Crystal record: NiAuAgIn2 (P3m1)

The starting structure is that of Ni2In3 (P-3m1), with 1/2 of the Ni replaced by Ag and 1/3 of the In replaced by Au in one ordered arrangement.

How was it computed?
We optimised the atoms and lattice with plane-wave r2SCAN in VASP, keeping the symmetry. We then ran the hybrid HSE06 (VASP) on the result. For comparison we relaxed it with PBEsol (VASP) and the machine-learned potential PET-OMat-S.

Computing times, on virtual CPUs of a shared Intel Xeon server
Method | k-points | One run
r2SCAN (VASP) | 9×9×7 | not given
r2SCAN (GPAW) | 9×9×7 | 6.1 min on 2 CPUs
PBEsol (VASP) | 9×9×7 | not given
MS0 (VASP) | 9×9×7 | not given
LAK (VASP) | 9×9×7 | not given
HSE06 (VASP) | 8×8×6 | not given
PET-OMat-S | n/a | under 1 s on 1 CPU
PBEsol+DMFT (w2dynamics) | 8×8×6 | not given
One run is the wall time to compute the 5-atom cell from scratch, at fixed geometry with those k-points, plus any analysis of its bands, orbitals and charges, which differs between methods. HSE06 (VASP) takes its exact exchange from every second k-point along each axis. DMFT's k-points and times are for primitive cells, which can have fewer atoms, and one run covers its bands and all the iterations of its loop.

The properties listed below are for a state with no moment on Ni. HSE06 tends to make a metal's bands too wide and its moments too large, so a GGA is often nearer to measurement. The density of states is a broadened average over interpolated bands, and can be 20% or more from the value at the Fermi level itself. The k-mesh alone can make changes of about 3% in the density of states, so its trend here is hardly resolved.

Where are the atoms?
data_NiAuAgIn2
_symmetry_space_group_name_H-M 'P3m1'
_symmetry_Int_Tables_number 156
_cell_length_a 4.461
_cell_length_b 4.461
_cell_length_c 5.523
_cell_angle_alpha 90
_cell_angle_beta 90
_cell_angle_gamma 120
loop_
_atom_site_label
_atom_site_fract_x
_atom_site_fract_y
_atom_site_fract_z
Ni1 0.3333 0.6667 0.8569
Ag1 0 0 0.167
In1 0.3333 0.6667 0.3633
In2 0 0 0.6727
Au1 0.6667 0.3333 0.9402

What does the calculation predict?
Property | Method and value
Formation energy (eV/atom) | r2SCAN gives −0.077, PBEsol gives −0.068, PET-OMat-S gives −0.068
Volume per atom (Å³) | r2SCAN gives 19.04, PBEsol gives 18.57, PET-OMat-S gives 19.58
Bulk modulus (GPa) | PET-OMat-S gives 85
Density of states at E_F (states/eV per atom) | r2SCAN gives 0.46, HSE06 gives 0.34, PBEsol gives 0.48

It has no band gap in r2SCAN. It has none in HSE06 either. Dynamical mean-field theory (PBEsol+DMFT in w2dynamics; U = 8.5 eV and J = 0.93 eV on Ni d) describes the paramagnet at 600 K. Such results depend on U and J. The paramagnet is a Fermi liquid. It has a mass enhancement of 1.3 and no large unscreened d moment.

What is known of its stability?
At 0 K, PET-OMat-S finds no imaginary vibration in a supercell of 40 atoms.